Relaxed structures: Cu2GaAlO4

In Cu2GaAlO4, one Cu atom in 8 (site 2 of 3) was replaced by Hg or Pb. All runs used one cell of 32 atoms, in which the atoms and the lattice relaxed.

Cu2GaAlO4 (Imm2), relaxed in r2SCAN+rVV10:
{"group": "Imm2", "cell": {"a": 2.893, "b": 22.693, "c": 5.025}, "sites": [["Al", "4d", 0, 0.125, 0.0001], ["Cu", "2a", 0, 0, 0.6732], ["Cu", "2b", 0, 0.5, 0.6605], ["Cu", "4d", 0, 0.2503, 0.3332], ["Ga", "4d", 0, 0.375, 0.9998], ["O", "4d", 0, 0.0814, 0.6765], ["O", "4d", 0, 0.1688, 0.3232], ["O", "4d", 0, 0.3318, 0.3429], ["O", "4d", 0, 0.4183, 0.6574]]}

Hg substituting for Cu (site 2 of 3) in Cu2GaAlO4 (Imm2), 1 in 8, spin-polarized, relaxed in r2SCAN:
32
Lattice="-5.8202 -0.0003 -0.0003 -2.9098 -0.0143 5.0532 -1.4547 11.6168 -2.5586" pbc="T T T"
O -5.827 7.719 -1.667
O -2.904 7.719 -1.668
O -4.365 9.764 -0.879
O -7.277 9.74 -0.83
Ga -5.833 2.818 -0.002
Ga -2.901 2.825 -0.001
Al -5.828 8.788 -0.046
Al -2.904 8.786 -0.045
O -4.368 7.969 0.75
Cu -7.269 5.81 0.803
O -7.274 7.725 0.752
O -4.37 3.641 0.897
O -7.274 3.894 0.885
Hg -4.329 5.809 0.868
O -8.698 9.757 1.614
O -5.854 9.756 1.615
Cu -5.856 11.602 1.63
Cu -5.853 -0.005 1.739
Cu -2.88 0 1.696
O -5.858 1.85 1.756
O -2.874 1.854 1.755
Al -4.366 2.812 2.54
Al -7.276 2.884 2.53
Ga -7.276 8.703 2.489
Ga -4.365 8.784 2.498
O -5.814 3.873 3.328
O -2.917 3.872 3.329
Cu -8.747 5.785 3.371
Cu -5.801 5.786 3.365
O -7.275 1.843 4.129
Cu -7.245 -0.008 4.159
O -4.368 1.847 4.161

Hg substituting for Cu (site 2 of 3) in Cu2GaAlO4 (Imm2), 1 in 8, spin-polarized, relaxed in PBEsol:
32
Lattice="-5.8275 -0.0004 0 -2.9137 -0.0135 5.0607 -1.4562 11.5858 -2.5604" pbc="T T T"
O -5.835 7.689 -1.665
O -2.905 7.689 -1.665
O -4.37 9.741 -0.875
O -7.285 9.721 -0.826
Ga -5.84 2.81 -0.002
Ga -2.903 2.816 -0.001
Al -5.835 8.765 -0.043
Al -2.906 8.764 -0.042
Cu -7.281 5.796 0.802
O -7.284 7.697 0.753
O -4.372 7.941 0.756
O -4.374 3.64 0.898
O -7.283 3.893 0.886
Hg -4.351 5.794 0.853
O -8.708 9.736 1.619
O -5.861 9.734 1.619
Cu -5.864 11.57 1.631
Cu -5.861 -0.003 1.749
Cu -2.882 0 1.704
O -5.864 1.842 1.761
O -2.877 1.845 1.76
Al -4.371 2.806 2.545
Al -7.285 2.882 2.534
Ga -7.285 8.675 2.496
Ga -4.37 8.761 2.506
O -5.819 3.871 3.331
O -2.923 3.87 3.332
Cu -8.763 5.77 3.375
Cu -5.804 5.771 3.373
O -7.284 1.835 4.134
Cu -7.253 -0.007 4.16
O -4.372 1.835 4.167

Hg substituting for Cu (site 2 of 3) in Cu2GaAlO4 (Imm2), 1 in 8, spin-polarized, relaxed in r2SCAN+rVV10:
32
Lattice="-5.7984 -0.0005 -0.0004 -2.8989 -0.015 5.0343 -1.4489 11.5991 -2.5505" pbc="T T T"
O -5.806 7.704 -1.662
O -2.892 7.704 -1.664
O -4.349 9.75 -0.878
O -7.25 9.727 -0.829
Ga -5.812 2.814 -0.002
Ga -2.89 2.82 -0.001
Al -5.807 8.775 -0.048
Al -2.893 8.773 -0.047
O -7.247 7.711 0.746
O -4.352 7.953 0.744
Cu -7.24 5.801 0.8
O -4.355 3.64 0.893
O -7.247 3.891 0.881
Hg -4.309 5.8 0.871
O -8.666 9.743 1.607
O -5.832 9.742 1.607
Cu -5.83 11.584 1.624
Cu -5.83 -0.005 1.727
Cu -2.872 0 1.688
O -5.836 1.845 1.749
O -2.864 1.85 1.748
Al -4.35 2.808 2.53
Al -7.249 2.881 2.52
Ga -7.249 8.687 2.478
Ga -4.349 8.769 2.487
O -5.792 3.868 3.316
O -2.907 3.868 3.318
Cu -8.712 5.775 3.36
Cu -5.78 5.776 3.353
Cu -7.221 -0.009 4.147
O -7.248 1.838 4.114
O -4.351 1.841 4.145

Pb substituting for Cu (site 2 of 3) in Cu2GaAlO4 (Imm2), 1 in 8, relaxed in r2SCAN:
32
Lattice="-5.8136 -0.0004 0.0004 -2.9072 -0.0136 5.0484 -1.4525 11.6925 -2.5538" pbc="T T T"
O -5.82 7.78 -1.659
O -2.899 7.78 -1.66
O -4.359 9.842 -0.884
O -7.267 9.812 -0.822
Cu -7.303 11.686 -0.812
Ga -5.823 2.812 0.001
Ga -2.897 2.82 0.001
Al -5.815 8.87 -0.037
Al -2.904 8.867 -0.036
Cu -7.266 5.848 0.805
Pb -4.359 5.845 0.823
O -7.267 7.787 0.758
O -4.36 8.066 0.76
O -4.362 3.618 0.898
O -7.266 3.908 0.882
O -8.68 9.838 1.624
O -5.854 9.836 1.623
Cu -2.871 0.001 1.692
O -5.858 1.847 1.76
O -2.861 1.852 1.759
Al -4.359 2.808 2.533
Al -7.267 2.895 2.528
Ga -7.267 8.767 2.492
Ga -4.359 8.866 2.501
O -5.805 3.887 3.323
O -2.915 3.887 3.324
Cu -8.74 5.823 3.363
Cu -5.794 5.824 3.361
O -7.266 1.844 4.119
Cu -7.233 -0.006 4.157
Cu -4.398 -0.012 4.189
O -4.361 1.851 4.156

Pb substituting for Cu (site 2 of 3) in Cu2GaAlO4 (Imm2), 1 in 8, relaxed in PBEsol:
32
Lattice="-5.8218 -0.0005 0.0004 -2.9112 -0.0139 5.0558 -1.4544 11.6653 -2.5582" pbc="T T T"
O -5.829 7.753 -1.659
O -2.902 7.753 -1.661
O -4.365 9.824 -0.887
O -7.278 9.796 -0.823
Ga -5.832 2.803 -0.001
Ga -2.9 2.812 -0.001
Al -2.908 8.848 -0.039
Al -5.824 8.851 -0.04
Cu -7.274 5.835 0.799
Pb -4.359 5.832 0.847
O -7.277 7.761 0.753
O -4.367 8.047 0.759
O -4.369 3.609 0.897
O -7.276 3.909 0.881
O -8.69 9.819 1.624
O -5.864 9.816 1.624
Cu -5.866 11.651 1.635
Cu -2.871 0.001 1.694
Cu -5.863 -0.005 1.751
O -5.868 1.84 1.764
O -2.863 1.844 1.762
Al -4.365 2.799 2.537
Al -7.277 2.895 2.531
Ga -7.278 8.739 2.494
Ga -4.365 8.848 2.504
O -5.812 3.886 3.327
O -2.921 3.885 3.328
Cu -8.751 5.809 3.376
Cu -5.804 5.81 3.372
O -7.276 1.834 4.121
Cu -7.238 -0.007 4.156
O -4.368 1.838 4.16

Pb substituting for Cu (site 2 of 3) in Cu2GaAlO4 (Imm2), 1 in 8, relaxed in r2SCAN+rVV10:
32
Lattice="-5.7927 -0.0004 0.0004 -2.8967 -0.0139 5.0303 -1.4474 11.6751 -2.5454" pbc="T T T"
O -5.8 7.766 -1.654
O -2.888 7.765 -1.655
O -4.344 9.828 -0.882
O -7.241 9.799 -0.82
Ga -5.802 2.808 0.001
Ga -2.886 2.816 0
Al -5.794 8.857 -0.038
Al -2.894 8.854 -0.038
Cu -7.24 5.84 0.802
Pb -4.344 5.836 0.824
O -7.241 7.774 0.753
O -4.345 8.051 0.755
O -4.346 3.616 0.894
O -7.239 3.905 0.879
O -8.649 9.824 1.617
O -5.833 9.822 1.617
Cu -5.828 -0.006 1.732
Cu -2.862 0.001 1.683
O -5.837 1.843 1.753
O -2.851 1.848 1.752
Al -4.343 2.803 2.524
Al -7.241 2.892 2.519
Ga -7.241 8.751 2.482
Ga -4.344 8.852 2.491
O -5.784 3.883 3.312
O -2.905 3.882 3.313
Cu -5.773 5.815 3.349
Cu -8.709 5.814 3.351
Cu -7.208 -0.006 4.145
O -7.24 1.839 4.105
O -4.345 1.846 4.142
Cu -4.381 -0.013 4.177
